Ir2Au (I4/mmm)

Ir2Au was derived from Ir2Pt (I4/mmm) by replacing Pt by Au.

Our DFT code relaxed the cell in r2SCAN, with our DFT code's soft PAW datasets, plane waves to 500 eV, Gaussian smearing of 0.1 eV. A copy was also relaxed with the hybrid HSE06 (our DFT code).

Computing times, on virtual CPUs of a shared AMD EPYC server
Method | k-points | One run
r2SCAN (our DFT code) | 13×13×13 | 32 s on 1 CPU
OFR2 (VASP) | 13×13×13 | not given
r2SCAN+SOC (our DFT code) | 13×13×13 | 72 s on 1 CPU
HSE06 (our DFT code) | 11×11×11 | 38 s on 6 CPUs
One run is the wall time to compute the 3-atom cell from scratch, at fixed geometry with those k-points, plus any analysis of its bands, orbitals and charges, which differs between methods.

The plasma energy is the unscreened one, from the bands' slopes on the Fermi surface, which was sampled on a fine grid of its own, and not on the k-mesh. It is not the plasmon's energy, which is shifted by transitions between bands. Among metals that have been measured, Drude fits to optical data mostly come within 10% of such values for simple and noble metals. They are up to about 40% lower for transition metals and their compounds, and lower still for strongly correlated ones. The mean over directions is a root mean square. Spin-orbit coupling can matter with Au and Ir: in tests on metals with 5d elements, it lowered the plasma energy by 5% typically and 17% at most. The resistivity is only the part that phonons cause in a perfect, ordered crystal, by the Boltzmann equation with harmonic phonons and no thermal expansion. In tests, half of 74 compounds measured 1.1 to 2 times r2SCAN's value, or 1.2 to 2.1 times PBEsol's, in part from their defects. A quarter measured more, carbides often several times as much, and a few about a third less than was computed. Spin-orbit coupling is left out, and can matter with Au or Ir: in tests with Ta, W, Re, Ir and Pt, leaving it out put the resistivity 4 to 36% low. The mean over directions is the inverse of the mean conductivity, and is near a polycrystal's value. HSE06 tends to make a metal's bands too wide and its moments too large, so a GGA is often nearer to measurement.

data_Ir2Au
_symmetry_space_group_name_H-M 'I4/mmm'
_symmetry_Int_Tables_number 139
_cell_length_a 2.771
_cell_length_b 2.771
_cell_length_c 12.004
_cell_angle_alpha 90
_cell_angle_beta 90
_cell_angle_gamma 90
loop_
_atom_site_label
_atom_site_fract_x
_atom_site_fract_y
_atom_site_fract_z
Ir1 0 0 0.3224
Au1 0 0 0

Property | r2SCAN | HSE06
Formation energy (eV/atom) | 0.262 | 0.275
Volume per atom (Å³) | 15.37 | 15.25
Resistivity from phonons at 300 K (mean over directions), in μΩ cm | 13.9 | n/a
Drude plasma energy (mean over directions), in eV | 5.71 | n/a

It has no band gap in r2SCAN, and the states at the Fermi level are mainly Ir d. It has none in HSE06 either.

At 0 K, r2SCAN finds no imaginary vibration in a supercell of 375 atoms. In r2SCAN it is unstable against its elements.